Ga2IClBr4 (P1)

Ga2IClBr4 was modelled from InClBr2 (Cm) by replacing 50% of the Cl by I in an ordered pattern, then replacing In by Ga.

Method
We optimised the atoms and lattice with plane-wave r2SCAN+D3(BJ) in our DFT code. We then ran G0W0@PBE (VASP) on the result. For comparison we relaxed it with rVV10 (our DFT code).

Computing times, on virtual CPUs of a shared AMD EPYC server
Method | k-points | One run
r2SCAN+D3(BJ) (our DFT code) | 5×5×4 | 1.8 min on 1 CPU
rVV10 (our DFT code) | 5×5×4 | 94 s on 1 CPU
r2SCAN+rVV10 (VASP) | 5×5×4 | not given
TASK (GPAW) | 5×5×4 | not given
r2SCANh+SOC (our DFT code) | 3×3×2 | 4.2 min on 2 CPUs
HSE06+D3(BJ) (our DFT code) | 3×3×3 | 91 s on 1 CPU
G0W0@PBE (VASP) | 4×4×3 | not given
evGW0@PBEsol (VASP) | 2×2×2 | not given
G0W0+BSE (VASP) | 5×4×4 | not given
One run is the wall time to compute the 8-atom cell from scratch, at fixed geometry with those k-points, plus any analysis of its bands, orbitals and charges, which differs between methods. Semilocal runs correct the energies, forces and stresses of HSE06+D3(BJ) (our DFT code) for a coarse k-mesh, and a single run's time leaves them out. The time of a method with +BSE in its name includes its semilocal bands and screening, but not the run whose gap it borrows.

The G0W0@PBE k-mesh misses a band edge, which was reached by a step of 0.10 eV along the r2SCAN+D3(BJ) bands. Spin-orbit coupling is left out of the properties listed below, though the crystal holds I. The formation energy's elemental references include the Br2 molecule and the I2 molecule.

Structure
The crystal is triclinic (P1). Its primitive cell in fractional coordinates:
a, b, c = 6.354, 6.524, 6.72 Å; α, β, γ = 98.66°, 98.98°, 119.72°
I 0.9242 0.5788 0.2504
Cl 0.5689 0.9261 0.2019
Br 0.2215 0.2145 0.2259
Br 0.7808 0.7878 0.7656
Br 0.0766 0.4292 0.7715
Br 0.4241 0.0702 0.7644
Ga 0.8326 0.1616 0.9972
Ga 0.1734 0.8339 0.995

Properties
Band gap (eV): r2SCAN+D3(BJ) gives 2.31, G0W0@PBE gives 3.61, rVV10 gives 1.44
Formation energy (eV/atom): r2SCAN+D3(BJ) gives −1.055, rVV10 gives −0.987
Volume per atom (Å³): r2SCAN+D3(BJ) gives 28.80, rVV10 gives 29.21
Bulk modulus (GPa): rVV10 gives 19

In r2SCAN+D3(BJ) the gap is indirect; the valence edge is mainly I p and Br p; the conduction edge is mainly Ga s and Br p. The self-consistent evGW0@PBEsol in the program VASP gives a band gap of 3.83 eV. Excitons were added by the Bethe-Salpeter equation (G0W0+BSE, in VASP), on r2SCAN bands moved rigidly to the gap of G0W0@PBE. In tests, such excitons' binding energies lay 10 to 90% above those of published calculations. The ions are held still. In a polar crystal their screening weakens the real binding, at times severalfold if it is well under 1 eV. The equation's k-mesh and limited bands can put its refractive index 5% off, or 10% near the absorption edge. Too narrow a borrowed gap puts the excitons too low by as much, and an index too high. In G0W0+BSE, the lowest direct exciton's binding energy is 0.85 eV and the mean refractive index at 589 nm is 2.19. The binding energy counts from the smallest direct gap, and that exciton is dark or weak.

Stability
At 0 K, r2SCAN+D3(BJ) finds no imaginary vibration at the zone centre.